Relaxed structures: MgMn2Pd5

One point defect at a time was put into MgMn2Pd5: Mg vacancy; Pd vacancy (next to 2 Mg, 4 Mn and 6 Pd). The perfect cell has 32 atoms. Its lattice was held, and the atoms relaxed.

MgMn2Pd5 (I4/mmm), spin-polarized, relaxed in r2SCAN:
{"group": "I4/mmm", "cell": {"a": 4.064, "c": 14.553}, "sites": [["Mg", "2a", 0, 0, 0], ["Mn", "4e", 0, 0, 0.2493], ["Pd", "2b", 0, 0, 0.5], ["Pd", "8g", 0, 0.5, 0.1312]]}

MgMn2Pd5 (I4/mmm), spin-polarized, relaxed in PBEsol:
{"group": "I4/mmm", "cell": {"a": 3.961, "c": 14.737}, "sites": [["Mg", "2a", 0, 0, 0], ["Mn", "4e", 0, 0, 0.249], ["Pd", "2b", 0, 0, 0.5], ["Pd", "8g", 0, 0.5, 0.1325]]}

A neutral Mg vacancy in MgMn2Pd5 (I4/mmm), 32-atom cell, spin-polarized, relaxed in r2SCAN:
{"group": "C2/m", "cell": {"a": 11.494, "b": 11.494, "c": 7.823, "beta": 111.55}, "sites": [["Mg", "2d", 0, 0.5, 0.5], ["Mg", "4f", 0.25, 0.25, 0.5], ["Mn", "4i", 0.1238, 0, 0.0013], ["Mn", "4i", 0.1269, 0.5, 0.0016], ["Mn", "8j", 0.1261, 0.2484, 0.0047], ["Pd", "4h", 0, 0.2516, 0.5], ["Pd", "4i", 0.2483, 0.5, 0.4994], ["Pd", "8j", 0.0584, 0.3747, 0.2356], ["Pd", "8j", 0.0584, 0.1233, 0.2426], ["Pd", "8j", 0.1877, 0.1235, 0.7594], ["Pd", "8j", 0.1902, 0.3748, 0.7627]]}

A neutral Mg vacancy in MgMn2Pd5 (I4/mmm), 32-atom cell, spin-polarized, relaxed in PBEsol:
31
Lattice="-1.9806 1.9806 -7.3685 0 7.9224 0 7.9224 0 0" pbc="T T T"
Pd 3.969 3.953 -7.366
Pd -0.026 1.984 -5.443
Pd 3.986 1.978 -5.433
Pd 5.944 3.937 -5.433
Pd 1.978 3.961 -5.413
Pd -0.001 5.938 -5.423
Pd 3.962 5.945 -5.413
Pd 1.984 7.923 -5.423
Pd 5.938 7.948 -5.443
Mn 1.971 1.971 -3.718
Mn 5.95 1.972 -3.683
Mn -0.006 3.955 -3.65
Mn 3.967 3.955 -3.68
Mn 1.971 5.951 -3.687
Mn 5.951 5.952 -3.718
Mn -0.005 7.927 -3.685
Mn 3.967 7.928 -3.65
Pd 1.979 3.958 -1.955
Pd 3.964 5.943 -1.955
Pd 0.005 1.953 -1.926
Pd 3.956 1.979 -1.947
Pd 5.943 3.966 -1.947
Pd -0.002 5.968 -1.933
Pd 1.954 7.925 -1.933
Pd 5.969 7.918 -1.926
Mg 3.962 0.001 -0.001
Pd 1.973 1.973 0
Mg -0.001 3.961 -0.001
Mg 3.962 3.96 -0.002
Pd 1.973 5.949 -0.002
Pd 5.949 5.949 0

A neutral Pd vacancy (next to 2 Mg, 4 Mn and 6 Pd) in MgMn2Pd5 (I4/mmm), 32-atom cell, spin-polarized, relaxed in r2SCAN:
31
Lattice="-2.0319 2.0319 -7.2763 0 8.1277 0 8.1277 0 0" pbc="T T T"
Mg 6.097 6.167 -7.228
Pd -0.024 8.129 -7.238
Pd 4.088 8.135 -7.236
Mg 6.099 10.089 -7.223
Pd 0.007 2.039 -5.368
Pd 4.056 2.04 -5.36
Pd 2.032 4.065 -5.361
Pd 6.095 4.064 -5.376
Pd 0.007 6.088 -5.361
Pd 4.056 6.089 -5.373
Pd 2.032 8.127 -5.366
Mn 6.099 2.015 -3.681
Mn 6.089 6.113 -3.682
Mn -0.034 8.131 -3.677
Mn 4.098 8.124 -3.674
Mn 2.028 2.03 -3.632
Mn -0.005 4.059 -3.618
Mn 4.069 4.069 -3.614
Mn 2.04 6.098 -3.634
Pd -0.009 2.017 -1.906
Pd 4.074 2.018 -1.931
Pd 2.022 4.069 -1.898
Pd 6.106 4.069 -1.904
Pd -0.009 6.109 -1.92
Pd 4.074 6.11 -1.911
Pd 2.023 8.122 -1.919
Pd 6.105 8.123 -1.93
Pd 2.027 2.03 -0.008
Pd 6.1 2.024 -0.006
Mg 4.063 4.061 -0.021
Mg 4.06 8.131 -0.016

A neutral Pd vacancy (next to 2 Mg, 4 Mn and 6 Pd) in MgMn2Pd5 (I4/mmm), 32-atom cell, spin-polarized, relaxed in PBEsol:
31
Lattice="-1.9806 1.9806 -7.3685 0 7.9224 0 7.9224 0 0" pbc="T T T"
Pd 3.975 3.961 -7.368
Mg 5.94 6.007 -7.319
Pd 0.002 7.924 -7.346
Pd 3.959 7.923 -7.344
Mg 5.947 9.837 -7.316
Pd -0.006 1.971 -5.414
Pd 3.966 1.971 -5.415
Pd 1.98 3.963 -5.422
Pd 5.942 3.962 -5.41
Pd -0.006 5.952 -5.411
Pd 3.967 5.952 -5.415
Pd 1.98 7.922 -5.405
Mn 5.943 1.946 -3.727
Mn 1.979 1.987 -3.691
Mn 0.004 3.957 -3.666
Mn 3.958 3.96 -3.665
Mn 1.985 5.936 -3.69
Mn 5.938 5.976 -3.726
Mn -0.042 7.926 -3.7
Mn 4.004 7.924 -3.701
Pd -0.007 1.972 -1.95
Pd 3.968 1.972 -1.964
Pd 5.95 3.962 -1.964
Pd -0.006 5.95 -1.956
Pd 3.968 5.951 -1.968
Pd 1.973 7.921 -1.97
Pd 5.949 7.921 -1.957
Pd 1.973 3.962 -1.94
Mg 3.955 0.003 -0.011
Pd 1.967 1.978 -0.001
Mg 3.964 3.959 -0.015
